Relaxed structures: WMo

In WMo, every W atom was replaced by Si, Ti, Nb or Ru. Each began in the structure of WMo, and the atoms and the lattice relaxed within its symmetry.

SiMo (Pm-3m), relaxed in PBE (VASP):
{"group": "Pm-3m", "cell": {"a": 3.047}, "sites": [["Mo", "1a", 0, 0, 0], ["Si", "1b", 0.5, 0.5, 0.5]]}

NbMo (Pm-3m), held on the lattice of WMo, relaxed in PBE (VASP):
{"group": "Pm-3m", "cell": {"a": 3.173}, "sites": [["Mo", "1a", 0, 0, 0], ["Nb", "1b", 0.5, 0.5, 0.5]]}
